Relaxed structures: FeGa2Al6

The outermost plane of Al on both faces of a (10-10) film of FeGa2Al6 was replaced by Zr, In or Tl. The film has 18 atoms in its cell. They relaxed, at the in-plane lattice that an earlier step gave it.

A (10-10) film of FeGa2Al6, about 12 Å thick (on the ordered crystal's own axes), spin-polarized, relaxed in PBEsol (VASP):
18
Lattice="7.0013 0 0 0 3.2649 0 0 0 23.4519" pbc="T T F"
Al 4.886 0 6.54
Ga 0.028 1.632 6.491
Al 2.56 1.632 7.044
Fe 3.476 0 8.616
Al 0.913 0 8.672
Al 5.32 1.632 8.693
Al 2.586 1.632 10.182
Ga 6.99 1.632 10.749
Al 4.745 0 10.855
Al 1.244 0 12.597
Ga 3.49 1.632 12.703
Al 6.087 1.632 13.27
Al 4.414 0 14.78
Fe 6.977 0 14.836
Al 1.819 1.632 14.759
Al 6.061 1.632 16.408
Al 1.386 0 16.912
Ga 3.529 1.632 16.96

A (10-10) film of FeGa2Al6, about 12 Å thick (on the ordered crystal's own axes), with Zr for the outermost Al, spin-polarized, relaxed in PBEsol (VASP):
18
Lattice="7.0013 0 0 0 3.2649 0 0 0 23.4696" pbc="T T F"
Zr 4.847 0 6.42
Ga 0.106 1.632 6.376
Al 2.582 1.632 7.041
Al 0.891 0 8.508
Fe 3.513 0 8.661
Al 5.358 1.632 8.697
Al 2.535 1.632 10.195
Ga 6.969 1.632 10.732
Al 4.705 0 10.905
Al 1.204 0 12.564
Ga 3.468 1.632 12.737
Al 6.035 1.632 13.275
Fe 0.012 0 14.808
Al 1.857 1.632 14.773
Al 4.392 0 14.961
Al 6.083 1.632 16.428
Zr 1.347 0 17.049
Ga 3.607 1.632 17.094

A (10-10) film of FeGa2Al6, about 12 Å thick (on the ordered crystal's own axes), with In for the outermost Al, spin-polarized, relaxed in PBEsol (VASP):
18
Lattice="7.0013 0 0 0 3.2649 0 0 0 23.4696" pbc="T T F"
In 4.787 0 6.052
Ga 0.101 1.632 6.535
Al 2.585 1.632 7.118
Al 5.306 1.632 8.59
Al 0.922 0 8.727
Fe 3.458 0 8.695
Al 2.577 1.632 10.245
Ga 6.987 1.632 10.742
Al 4.783 0 10.813
Al 1.283 0 12.656
Ga 3.486 1.632 12.728
Al 6.078 1.632 13.225
Al 4.422 0 14.743
Fe 6.958 0 14.774
Al 1.806 1.632 14.879
Al 6.085 1.632 16.352
Ga 3.602 1.632 16.934
In 1.286 0 17.418

A (10-10) film of FeGa2Al6, about 12 Å thick (on the ordered crystal's own axes), with Tl for the outermost Al, spin-polarized, relaxed in PBEsol (VASP):
18
Lattice="7.0013 0 0 0 3.2649 0 0 0 23.4696" pbc="T T F"
Tl 4.766 0 5.711
Ga 0.135 1.632 6.572
Al 2.627 1.632 7.175
Al 5.271 1.632 8.507
Al 0.927 0 8.714
Fe 3.445 0 8.763
Al 2.555 1.632 10.293
Ga 6.977 1.632 10.709
Al 4.802 0 10.797
Al 1.301 0 12.672
Ga 3.477 1.632 12.76
Al 6.056 1.632 13.177
Fe 6.945 0 14.707
Al 4.428 0 14.755
Al 1.771 1.632 14.962
Al 6.127 1.632 16.295
Ga 3.636 1.632 16.898
Tl 1.265 0 17.758
